LuGaAl2O6 (R3)

This crystal was built from InGaAl2O6 (R3; itself made from Al2O3 by substitution) by replacing In by Lu.

The geometry is from PBE (VASP, 520 eV cutoff) under symmetry constraints. Single-point runs followed with the hybrid HSE06@PBE (GPAW). Values from the machine-learned potential MACE-MPA-0 follow a separate relaxation.

Computing times, on virtual CPUs of a shared server
Method | k-points | One run
PBE (VASP) | 6×6×6 | not given
MS2 (GPAW) | 6×6×6 | 5.5 min on 6 CPUs
HSE06@PBE (GPAW) | 3×3×3 | 2.2 min on 2 CPUs
MACE-MPA-0 | n/a | under 1 s on 1 CPU
One run is the wall time to compute the 10-atom cell from scratch, at fixed geometry with those k-points, plus any analysis of its bands, orbitals and charges, which differs between methods.

The HSE06@PBE k-mesh misses a band edge, which was reached by a step of 0.09 eV along the PBE bands. PBE (VASP): With the Lu_3 pseudopotential, Lu's bonds to O and F come out up to about 1% shorter than in all-electron runs with the same functional, and volumes up to 4% smaller.

The crystal is trigonal (R3). Its primitive cell in POSCAR format:
LuGaAl2O6
1.0
2.5324 1.4621 4.5945
-2.5324 1.4621 4.5945
0 -2.9241 4.5945
O Al Ga Lu
6 2 1 1
Direct
0.2404 0.9343 0.5574
0.4409 0.8028 0.0205
0.5574 0.2404 0.9343
0.9343 0.5574 0.2404
0.0205 0.4409 0.8028
0.8028 0.0205 0.4409
0.1523 0.1523 0.1523
0.8461 0.8461 0.8461
0.6388 0.6388 0.6388
0.3665 0.3665 0.3665

Property | Method and value
Band gap (eV) | PBE gives 3.79, HSE06@PBE gives 5.63
Formation energy (eV/atom) | PBE gives −2.833, MACE-MPA-0 gives −2.990
Volume per atom (Å³) | PBE gives 10.21, MACE-MPA-0 gives 10.14
Mean static permittivity | PBE gives 14.4
Bulk modulus (GPa) | PBE gives 182, MACE-MPA-0 gives 190
Harmonic-mean electron mass (m_e) | PBE gives 0.361

In PBE the gap is indirect; the valence edge is mainly O p; the conduction edge is mainly Ga s and O s.

At 0 K, PBE finds no imaginary vibration at the zone centre.